Relaxed structures: RhSi

A uniaxial stress strained RhSi along [001]. Positive strain is tensile. The atoms and the rest of the lattice relaxed, so that the only stress is the imposed one.

RhSi (P21/c), -1.2% uniaxial strain along [001], relaxed in PBE (GPAW):
{"group": "P2_1/c", "cell": {"a": 4.63, "b": 4.624, "c": 5.569, "beta": 115.14}, "sites": [["Rh", "4e", 0.2994, 0.6436, 0.6176], ["Si", "4e", 0.2117, 0.1473, 0.4418]]}

RhSi (P21/c), -2.4% uniaxial strain along [001], relaxed in PBE (GPAW):
{"group": "P2_1/c", "cell": {"a": 4.637, "b": 4.643, "c": 5.501, "beta": 115.22}, "sites": [["Rh", "4e", 0.2989, 0.6442, 0.6157], ["Si", "4e", 0.2106, 0.1477, 0.441]]}

RhSi (P21/c), -3.6% uniaxial strain along [001], relaxed in PBE (GPAW):
{"group": "P2_1/c", "cell": {"a": 4.646, "b": 4.663, "c": 5.434, "beta": 115.38}, "sites": [["Rh", "4e", 0.2983, 0.6449, 0.6134], ["Si", "4e", 0.2093, 0.1482, 0.4396]]}

RhSi (P21/c), -3.6% uniaxial strain along [001], other dimensions held, relaxed in PBE (GPAW):
{"group": "P2_1/c", "cell": {"a": 4.593, "b": 4.607, "c": 5.434, "beta": 114.27}, "sites": [["Rh", "4e", 0.2993, 0.645, 0.6145], ["Si", "4e", 0.2107, 0.1484, 0.4412]]}
